Relaxed structures: Ba2AlSb

Films of Ba2AlSb with (010) faces were cut to different thicknesses. Each has the bulk's composition, and bare surfaces. Indices refer to the conventional cell of the ordered crystal (Amm2). The in-plane lattice was held at the bulk's, and all atoms relaxed.

The (010) surface of Ba2AlSb (Amm2), 5.2 Å film, relaxed in PBE (VASP):
8
Lattice="12.6449 0 0 0 4.5729 0 0 0 15.6232" pbc="T T F"
Ba 4.173 0 6.224
Ba 8.451 2.286 6.174
Sb 0.78 0 7.121
Al 11.886 2.286 7.554
Al 5.563 2.286 8.07
Sb 7.102 0 8.502
Ba 10.495 0 9.399
Ba 2.129 2.286 9.449

The (010) surface of Ba2AlSb (Amm2), 7.9 Å film, relaxed in PBE (VASP):
12
Lattice="12.6449 0 0 0 4.5729 0 0 0 18.2463" pbc="T T F"
Sb 0.818 0 6.575
Ba 4.418 0 6.606
Ba 8.154 2.286 6.593
Al 11.873 2.286 6.846
Sb 7.18 0 9.123
Ba 10.819 0 9.123
Ba 1.903 2.286 9.123
Al 5.441 2.286 9.123
Al 11.873 2.286 11.401
Ba 4.418 0 11.64
Sb 0.818 0 11.671
Ba 8.154 2.286 11.653

The (010) surface of Ba2AlSb (Amm2), 10.5 Å film, relaxed in PBE (VASP):
16
Lattice="12.6449 0 0 0 4.5729 0 0 0 20.8695" pbc="T T F"
Ba 8.195 2.286 6.428
Ba 4.376 0 6.485
Sb 0.83 0 6.778
Al 11.877 2.286 6.938
Sb 7.18 0 8.904
Al 5.423 2.286 8.862
Ba 10.874 0 9.263
Ba 1.824 2.286 9.356
Ba 8.146 2.286 11.513
Ba 4.551 0 11.606
Sb 0.858 0 11.966
Al 11.746 2.286 12.008
Al 5.555 2.286 13.932
Sb 7.153 0 14.091
Ba 10.698 0 14.385
Ba 1.872 2.286 14.441
